Relaxed structures: Tl2ZrF6

Hydrostatic pressure was applied to Tl2ZrF6. The atoms and the lattice relaxed at each pressure.

Tl2ZrF6 (P-3m1), relaxed in r2SCAN (our DFT code):
{"group": "P-3m1", "cell": {"a": 6.12, "c": 4.807}, "sites": [["F", "6i", 0.1582, 0.3164, 0.7664], ["Tl", "2d", "1/3", "2/3", 0.3352], ["Zr", "1a", 0, 0, 0]]}

Tl2ZrF6 (P-3m1), relaxed in PBEsol (our DFT code):
{"group": "P-3m1", "cell": {"a": 6.088, "c": 4.837}, "sites": [["F", "6i", 0.1584, 0.3168, 0.7677], ["Tl", "2d", "1/3", "2/3", 0.3416], ["Zr", "1a", 0, 0, 0]]}

Tl2ZrF6 (P-3m1), relaxed in SOGGA (VASP):
{"group": "P-3m1", "cell": {"a": 6.064, "c": 4.802}, "sites": [["F", "6i", 0.1593, 0.3186, 0.7664], ["Tl", "2d", "1/3", "2/3", 0.3362], ["Zr", "1a", 0, 0, 0]]}

Tl2ZrF6 (P-3m1), at 2.5 GPa, relaxed in r2SCAN (our DFT code):
{"group": "P-3m1", "cell": {"a": 6.004, "c": 4.667}, "sites": [["F", "6i", 0.1612, 0.3224, 0.7618], ["Tl", "2d", "1/3", "2/3", 0.3151], ["Zr", "1a", 0, 0, 0]]}

Tl2ZrF6 (P-3m1), at 2.5 GPa, relaxed in PBEsol (our DFT code):
{"group": "P-3m1", "cell": {"a": 5.967, "c": 4.671}, "sites": [["F", "6i", 0.1618, 0.3236, 0.7625], ["Tl", "2d", "1/3", "2/3", 0.3147], ["Zr", "1a", 0, 0, 0]]}

Tl2ZrF6 (P-3m1), at 2.5 GPa, relaxed in SOGGA (VASP):
{"group": "P-3m1", "cell": {"a": 5.946, "c": 4.65}, "sites": [["F", "6i", 0.1625, 0.325, 0.7614], ["Tl", "2d", "1/3", "2/3", 0.3122], ["Zr", "1a", 0, 0, 0]]}

Tl2ZrF6 (P-3m1), at 5 GPa, relaxed in r2SCAN (our DFT code):
{"group": "P-3m1", "cell": {"a": 5.918, "c": 4.577}, "sites": [["F", "6i", 0.1632, 0.3265, 0.7581], ["Tl", "2d", "1/3", "2/3", 0.3041], ["Zr", "1a", 0, 0, 0]]}

Tl2ZrF6 (P-3m1), at 5 GPa, relaxed in PBEsol (our DFT code):
{"group": "P-3m1", "cell": {"a": 5.88, "c": 4.573}, "sites": [["F", "6i", 0.1639, 0.3278, 0.7585], ["Tl", "2d", "1/3", "2/3", 0.3025], ["Zr", "1a", 0, 0, 0]]}

Tl2ZrF6 (P-3m1), at 5 GPa, relaxed in SOGGA (VASP):
{"group": "P-3m1", "cell": {"a": 5.861, "c": 4.557}, "sites": [["F", "6i", 0.1645, 0.3291, 0.7575], ["Tl", "2d", "1/3", "2/3", 0.3007], ["Zr", "1a", 0, 0, 0]]}

Tl2ZrF6 (P-3m1), at 7.5 GPa, relaxed in r2SCAN (our DFT code):
{"group": "P-3m1", "cell": {"a": 5.847, "c": 4.512}, "sites": [["F", "6i", 0.1648, 0.3295, 0.7551], ["Tl", "2d", "1/3", "2/3", 0.297], ["Zr", "1a", 0, 0, 0]]}

Tl2ZrF6 (P-3m1), at 7.5 GPa, relaxed in PBEsol (our DFT code):
{"group": "P-3m1", "cell": {"a": 5.809, "c": 4.504}, "sites": [["F", "6i", 0.1655, 0.3309, 0.7553], ["Tl", "2d", "1/3", "2/3", 0.2947], ["Zr", "1a", 0, 0, 0]]}

Tl2ZrF6 (P-3m1), at 7.5 GPa, relaxed in SOGGA (VASP):
{"group": "P-3m1", "cell": {"a": 5.79, "c": 4.491}, "sites": [["F", "6i", 0.166, 0.3321, 0.7542], ["Tl", "2d", "1/3", "2/3", 0.2931], ["Zr", "1a", 0, 0, 0]]}
